Relaxed structures: PtCu

In PtCu, every Cu atom was replaced by Al, Mn, Ag or Au. Each began in the structure of PtCu, and the atoms and the lattice relaxed within its symmetry.

PtCu (Pm-3m), relaxed in AM05 (VASP):
{"group": "Pm-3m", "cell": {"a": 2.972}, "sites": [["Cu", "1b", 0.5, 0.5, 0.5], ["Pt", "1a", 0, 0, 0]]}

PtCu (Pm-3m), relaxed in BEEF-vdW (VASP):
{"group": "Pm-3m", "cell": {"a": 3.045}, "sites": [["Cu", "1b", 0.5, 0.5, 0.5], ["Pt", "1a", 0, 0, 0]]}

PtCu (Pm-3m), relaxed in LAK (VASP):
{"group": "Pm-3m", "cell": {"a": 3.042}, "sites": [["Cu", "1b", 0.5, 0.5, 0.5], ["Pt", "1a", 0, 0, 0]]}

PtAl (Pm-3m), relaxed in AM05 (VASP):
{"group": "Pm-3m", "cell": {"a": 3.056}, "sites": [["Al", "1b", 0.5, 0.5, 0.5], ["Pt", "1a", 0, 0, 0]]}

PtAl (Pm-3m), relaxed in BEEF-vdW (VASP):
{"group": "Pm-3m", "cell": {"a": 3.098}, "sites": [["Al", "1b", 0.5, 0.5, 0.5], ["Pt", "1a", 0, 0, 0]]}

PtMn (Pm-3m), spin-polarized, not the ground state, unstable to distortion according to a learned potential, relaxed in AM05 (VASP):
{"group": "Pm-3m", "cell": {"a": 3.07}, "sites": [["Mn", "1b", 0.5, 0.5, 0.5], ["Pt", "1a", 0, 0, 0]]}

PtMn (Pm-3m), spin-polarized, not the ground state, unstable to distortion according to a learned potential, relaxed in BEEF-vdW (VASP):
{"group": "Pm-3m", "cell": {"a": 3.147}, "sites": [["Mn", "1b", 0.5, 0.5, 0.5], ["Pt", "1a", 0, 0, 0]]}

PtMn (Pm-3m), spin-polarized, not the ground state, unstable to distortion according to a learned potential, relaxed in LAK (VASP):
{"group": "Pm-3m", "cell": {"a": 3.155}, "sites": [["Mn", "1b", 0.5, 0.5, 0.5], ["Pt", "1a", 0, 0, 0]]}

PtAg (Pm-3m), unstable to distortion according to a learned potential, relaxed in AM05 (VASP):
{"group": "Pm-3m", "cell": {"a": 3.154}, "sites": [["Ag", "1b", 0.5, 0.5, 0.5], ["Pt", "1a", 0, 0, 0]]}

PtAg (Pm-3m), unstable to distortion according to a learned potential, relaxed in BEEF-vdW (VASP):
{"group": "Pm-3m", "cell": {"a": 3.25}, "sites": [["Ag", "1b", 0.5, 0.5, 0.5], ["Pt", "1a", 0, 0, 0]]}

PtAg (Pm-3m), unstable to distortion according to a learned potential, relaxed in LAK (VASP):
{"group": "Pm-3m", "cell": {"a": 3.281}, "sites": [["Ag", "1b", 0.5, 0.5, 0.5], ["Pt", "1a", 0, 0, 0]]}

PtAg (Pm-3m), unstable to distortion according to a learned potential, relaxed in HSE06 (our DFT code):
{"group": "Pm-3m", "cell": {"a": 3.197}, "sites": [["Ag", "1b", 0.5, 0.5, 0.5], ["Pt", "1a", 0, 0, 0]]}

PtAu (Pm-3m), unstable to distortion according to a learned potential, relaxed in AM05 (VASP):
{"group": "Pm-3m", "cell": {"a": 3.168}, "sites": [["Au", "1b", 0.5, 0.5, 0.5], ["Pt", "1a", 0, 0, 0]]}

PtAu (Pm-3m), unstable to distortion according to a learned potential, relaxed in LAK (VASP):
{"group": "Pm-3m", "cell": {"a": 3.278}, "sites": [["Au", "1b", 0.5, 0.5, 0.5], ["Pt", "1a", 0, 0, 0]]}

PtAl (Pm-3m), held on the lattice of PtCu, relaxed in r2SCAN (our DFT code):
{"group": "Pm-3m", "cell": {"a": 2.991}, "sites": [["Al", "1b", 0.5, 0.5, 0.5], ["Pt", "1a", 0, 0, 0]]}

PtAl (Pm-3m), held on the lattice of PtCu, relaxed in PBEsol (our DFT code):
{"group": "Pm-3m", "cell": {"a": 2.976}, "sites": [["Al", "1b", 0.5, 0.5, 0.5], ["Pt", "1a", 0, 0, 0]]}

PtAl (Pm-3m), held on the lattice of PtCu, relaxed in AM05 (VASP):
{"group": "Pm-3m", "cell": {"a": 2.972}, "sites": [["Al", "1b", 0.5, 0.5, 0.5], ["Pt", "1a", 0, 0, 0]]}

PtAl (Pm-3m), held on the lattice of PtCu, relaxed in BEEF-vdW (VASP):
{"group": "Pm-3m", "cell": {"a": 3.044}, "sites": [["Al", "1b", 0.5, 0.5, 0.5], ["Pt", "1a", 0, 0, 0]]}

PtAl (Pm-3m), held on the lattice of PtCu, relaxed in LAK (VASP):
{"group": "Pm-3m", "cell": {"a": 3.042}, "sites": [["Al", "1b", 0.5, 0.5, 0.5], ["Pt", "1a", 0, 0, 0]]}

PtAl (Pm-3m), held on the lattice of PtCu, relaxed in HSE06 (our DFT code):
{"group": "Pm-3m", "cell": {"a": 3.0}, "sites": [["Al", "1b", 0.5, 0.5, 0.5], ["Pt", "1a", 0, 0, 0]]}
